Monoclinic FeAs4 from first principles

The starting structure is that of FeP4 (C2/c), with P replaced by As.

GPAW relaxed the cell in PBEsol, with GPAW's PBE PAW data sets, plane waves to 550 eV, Gaussian smearing of 0.02 eV. That geometry also served for LDA+U (VASP; U = 4.3 eV on Fe d). A copy was also relaxed with the machine-learned potential PET-OMat-S.

Computing times, on virtual CPUs of a shared server
Method | k-points | One run
PBEsol (GPAW) | 5×5×2 | 2.5 min on 8 CPUs
LDA+U (VASP) | 5×5×2 | not given
r2SCAN (VASP) | 5×5×2 | not given
PET-OMat-S | n/a | under 1 s on 1 CPU
One run is the wall time to compute the 20-atom cell from scratch, at fixed geometry with those k-points, plus any analysis of its bands, orbitals and charges, which differs between methods.

The properties listed below are for a state with no moment on Fe.

The crystal is monoclinic (C2/c). Its primitive cell in POSCAR format:
FeAs4
1.0
2.734 -5.5246 -0.017
2.734 5.5246 -0.017
-0.3271 0 11.8312
Fe As
4 16
Direct
0.0806 0.9194 0.75
0.9194 0.0806 0.25
0 0.5 0.5
0.5 0 0
0.5523 0.336 0.478
0.336 0.5523 0.978
0.8691 0.0656 0.4463
0.9344 0.1309 0.0537
0.4477 0.664 0.522
0.3586 0.2248 0.2818
0.2248 0.3586 0.7818
0.0656 0.8691 0.9463
0.5239 0.067 0.7986
0.6414 0.7752 0.7182
0.664 0.4477 0.022
0.7752 0.6414 0.2182
0.067 0.5239 0.2986
0.1309 0.9344 0.5537
0.933 0.4761 0.7014
0.4761 0.933 0.2014

At 0 K, PBEsol in the program VASP finds no imaginary vibration at the zone centre.

Band gap (eV): PBEsol gives 0.15, LDA+U gives 0.56
Formation energy (eV/atom): PBEsol gives −0.146, PET-OMat-S gives −0.105
Volume per atom (Å³): PBEsol gives 17.87, PET-OMat-S gives 18.51
Bulk modulus (GPa): PET-OMat-S gives 95
Harmonic-mean electron mass (m_e): LDA+U gives 0.473